Relaxed structures: In2AlPAs2

Films of In2AlPAs2 with (100) faces were cut to different thicknesses. Each has the bulk's composition, and bare surfaces. Indices refer to the conventional cell of the ordered crystal (I-4m2). The in-plane lattice was held at the bulk's, and all atoms relaxed.

In2AlPAs2 (I-4m2), relaxed in HSE06 (VASP):
{"group": "I-4m2", "cell": {"a": 4.16, "c": 17.697}, "sites": [["Al", "2c", 0, 0.5, 0.25], ["As", "4e", 0, 0, 0.1738], ["In", "4f", 0, 0.5, 0.5837], ["P", "2b", 0, 0, 0.5]]}

The (100) surface of In2AlPAs2 (I-4m2), 4.2 Å film, relaxed in HSE06 (VASP):
12
Lattice="4.1601 0 0 0 17.6969 0 0 0 15.0792" pbc="T T F"
As 2.08 11.855 5.839
As 2.08 5.306 6.313
P 2.08 17.561 6.733
In 0 10.677 6.836
Al 0 4.548 7.409
In 2.08 7.567 7.542
In 0 16.416 7.538
Al 2.08 13.396 7.67
In 2.08 1.829 8.243
P 0 8.713 8.346
As 0 14.155 8.766
As 0 3.007 9.24

The (100) surface of In2AlPAs2 (I-4m2), 4.2 Å film, relaxed in PBEsol (VASP):
12
Lattice="4.1583 0 0 0 17.6231 0 0 0 15.0792" pbc="T T F"
As 2.079 11.803 5.834
As 2.079 5.28 6.282
P 2.079 17.478 6.719
In 0 10.641 6.86
Al 0 4.537 7.405
In 2.079 7.537 7.522
In 0 16.348 7.557
Al 2.079 13.349 7.674
In 2.079 1.829 8.219
P 0 8.666 8.361
As 0 14.091 8.798
As 0 2.991 9.245

The (100) surface of In2AlPAs2 (I-4m2), 4.2 Å film, relaxed in r2SCAN (VASP):
12
Lattice="4.1642 0 0 0 17.6911 0 0 0 15.0792" pbc="T T F"
As 2.082 11.855 5.843
As 2.082 5.299 6.315
P 2.082 17.555 6.732
In 0 10.675 6.836
Al 0 4.545 7.403
In 2.082 7.566 7.536
In 0 16.412 7.543
Al 2.082 13.391 7.676
In 2.082 1.83 8.243
P 0 8.709 8.347
As 0 14.145 8.764
As 0 3.01 9.236

The (100) surface of In2AlPAs2 (I-4m2), 6.2 Å film, relaxed in HSE06 (VASP):
18
Lattice="4.1601 0 0 0 17.6969 0 0 0 17.1584" pbc="T T F"
As 2.08 5.781 6.225
P 2.08 0.027 6.285
As 2.08 11.943 6.316
In 0 16.424 6.828
Al 0 4.649 6.888
In 0 10.526 6.884
In 2.08 1.246 8.579
As 0 2.882 8.579
In 2.08 7.091 8.579
P 0 8.617 8.579
Al 2.08 13.024 8.579
As 0 14.438 8.579
Al 0 4.649 10.271
In 0 10.526 10.275
In 0 16.424 10.33
As 2.08 11.943 10.843
P 2.08 0.027 10.873
As 2.08 5.781 10.933

The (100) surface of In2AlPAs2 (I-4m2), 6.2 Å film, relaxed in PBEsol (VASP):
18
Lattice="4.1583 0 0 0 17.6231 0 0 0 17.1584" pbc="T T F"
As 2.079 5.775 6.212
P 2.079 0.039 6.272
As 2.079 11.899 6.3
In 0 16.365 6.844
Al 0 4.638 6.9
In 0 10.487 6.901
In 2.079 1.212 8.579
As 0 2.851 8.579
In 2.079 7.043 8.579
P 0 8.566 8.579
Al 2.079 12.945 8.579
As 0 14.365 8.579
Al 0 4.638 10.259
In 0 10.487 10.257
In 0 16.365 10.314
P 2.079 0.039 10.886
As 2.079 5.775 10.946
As 2.079 11.899 10.858

The (100) surface of In2AlPAs2 (I-4m2), 6.2 Å film, relaxed in r2SCAN (VASP):
18
Lattice="4.1642 0 0 0 17.6911 0 0 0 17.1584" pbc="T T F"
As 2.082 5.771 6.22
P 2.082 0.035 6.278
As 2.082 11.944 6.315
In 0 16.422 6.823
Al 0 4.643 6.877
In 0 10.523 6.882
In 2.082 1.246 8.579
As 0 2.887 8.579
In 2.082 7.08 8.579
P 0 8.608 8.579
Al 2.082 13.023 8.579
As 0 14.432 8.579
Al 0 4.643 10.281
In 0 10.523 10.276
In 0 16.422 10.336
As 2.082 11.944 10.843
P 2.082 0.035 10.881
As 2.082 5.771 10.939

The (100) surface of In2AlPAs2 (I-4m2), 8.3 Å film, relaxed in HSE06 (VASP):
24
Lattice="4.1601 0 0 0 17.6969 0 0 0 19.2376" pbc="T T F"
As 2.08 11.898 6.243
P 2.08 0.101 6.253
As 2.08 5.73 6.256
In 0 16.536 6.894
In 0 10.58 7.022
Al 0 4.676 7.051
Al 2.08 13.14 8.363
In 2.08 1.359 8.47
In 2.08 7.18 8.477
As 0 14.512 8.528
P 0 8.67 8.653
As 0 2.951 8.756
As 2.08 11.8 10.481
P 2.08 17.519 10.585
As 2.08 5.663 10.71
In 0 10.207 10.768
In 0 16.029 10.761
Al 0 4.292 10.875
In 2.08 1.732 12.215
Al 2.08 13.525 12.187
In 2.08 7.687 12.344
As 0 3.049 12.995
P 0 8.949 12.985
As 0 14.579 12.981

The (100) surface of In2AlPAs2 (I-4m2), 8.3 Å film, relaxed in PBEsol (VASP):
24
Lattice="4.1583 0 0 0 17.6231 0 0 0 19.2376" pbc="T T F"
P 2.079 0.135 6.25
As 2.079 11.827 6.211
As 2.079 5.721 6.252
In 0 16.5 6.916
In 0 10.528 7.041
Al 0 4.67 7.075
Al 2.079 13.072 8.334
In 2.079 1.349 8.487
In 2.079 7.13 8.494
As 0 14.443 8.51
P 0 8.614 8.663
As 0 2.937 8.781
As 2.079 11.748 10.456
P 2.079 17.426 10.575
As 2.079 5.632 10.728
In 0 15.942 10.743
In 0 10.161 10.751
Al 0 4.261 10.904
In 2.079 1.717 12.196
Al 2.079 13.482 12.163
In 2.079 7.688 12.322
As 0 3.016 13.026
P 0 8.946 12.988
As 0 14.532 12.986

The (100) surface of In2AlPAs2 (I-4m2), 8.3 Å film, relaxed in r2SCAN (VASP):
24
Lattice="4.1642 0 0 0 17.6911 0 0 0 19.2376" pbc="T T F"
As 2.082 11.891 6.234
P 2.082 0.121 6.25
As 2.082 5.722 6.258
In 0 16.544 6.886
Al 0 4.669 7.042
In 0 10.569 7.011
Al 2.082 13.136 8.353
In 2.082 1.362 8.481
In 2.082 7.167 8.488
As 0 14.503 8.508
P 0 8.66 8.649
As 0 2.959 8.761
As 2.082 11.805 10.477
P 2.082 17.505 10.589
As 2.082 5.657 10.729
In 0 16.012 10.75
In 0 10.208 10.757
Al 0 4.29 10.885
In 2.082 1.724 12.226
Al 2.082 13.515 12.196
In 2.082 7.698 12.351
As 0 3.045 13.003
P 0 8.966 12.988
As 0 14.567 12.979
